Computed properties of W4NCl (P4mm)

W4NCl was derived from Sb4PI (P4mm; itself made from Ta2Se by substitution) by replacing Sb by W, then replacing I by Cl, then replacing P by N.

rev-vdW-DF2: plane-wave DFT (VASP), gave the structure

Computing times, on virtual CPUs of a shared server
Method | k-points | One run
rev-vdW-DF2 (VASP) | 12×12×4 | 3 min on 1 CPU
revTPSS (VASP) | 12×12×4 | 29 min on 1 CPU
One run is the wall time to compute the 6-atom cell from scratch, at fixed geometry with those k-points, plus any analysis of its bands, orbitals and charges, which differs between methods.

A machine-learned potential finds that this structure, once disturbed, distorts and gains at least 83 meV per atom. The density of states is a broadened average over interpolated bands, and can be 20% or more from the value at the Fermi level itself.

Formation energy (eV/atom): rev-vdW-DF2 gives −0.046
Volume per atom (Å³): rev-vdW-DF2 gives 14.69
Density of states at E_F (states/eV per atom): rev-vdW-DF2 gives 0.48

It has no band gap in rev-vdW-DF2, and the states at the Fermi level are mainly W d.

The crystal is tetragonal (P4mm). Its primitive cell in extended XYZ format, in Å:
6
Lattice="3.0269 0 0 0 3.0269 0 0 0 9.6182" pbc="T T T"
N 1.513 1.513 3.126
W 1.513 1.513 7.319
W 0 0 2.912
W 0 0 8.987
W 1.513 1.513 1.059
Cl 0 0 5.452